Relaxed structures: GaAl3O6

Shear strain was applied to GaAl3O6 between [100] and [010]. The strain is the decrease of the right angle between them, in hundredths of a radian. Indices refer to the conventional cell of the ordered crystal (Cm). Only the atoms relaxed in the strained cells.

GaAl3O6 (Cm), +1.2% shear strain between [100] and [010], relaxed in PBEsol (VASP):
10
Lattice="0.0177 2.9422 0 1.3868 0.0083 -5.5136 -5.9668 -1.5068 0.0001" pbc="T T T"
O -2.759 1.446 -4.86
Al 0.021 0.011 -4.389
O 0.989 1.478 -4.11
Al -3.121 -0.021 -3.756
O -1.276 -0.012 -3.12
O -3.251 1.457 -2.425
Al -1.451 1.466 -1.75
O 0.363 1.471 -1.441
Ga -4.574 1.43 -1.113
O -1.786 -0.001 -0.603

GaAl3O6 (Cm), +2.4% shear strain between [100] and [010], relaxed in PBEsol (VASP):
10
Lattice="0.0353 2.9422 0 1.3868 0.0166 -5.5136 -5.9757 -1.5426 0.0001" pbc="T T T"
O -2.75 1.422 -4.86
Al 0.021 0.022 -4.389
O 0.998 1.485 -4.11
Al -3.122 -0.042 -3.757
O -1.276 -0.024 -3.12
O -3.242 1.442 -2.425
Al -1.442 1.461 -1.75
O 0.372 1.471 -1.441
Ga -4.565 1.389 -1.113
O -1.786 -0.003 -0.603

GaAl3O6 (Cm), +3.6% shear strain between [100] and [010], relaxed in PBEsol (VASP):
10
Lattice="0.053 2.9422 0 1.3868 0.025 -5.5136 -5.9845 -1.5784 0.0001" pbc="T T T"
O -2.741 1.397 -4.86
Al 0.02 0.034 -4.388
O 1.006 1.492 -4.111
Al -3.122 -0.063 -3.757
O -1.276 -0.036 -3.12
O -3.233 1.428 -2.425
Al -1.433 1.456 -1.749
O 0.381 1.471 -1.44
Ga -4.556 1.348 -1.114
O -1.786 -0.004 -0.602
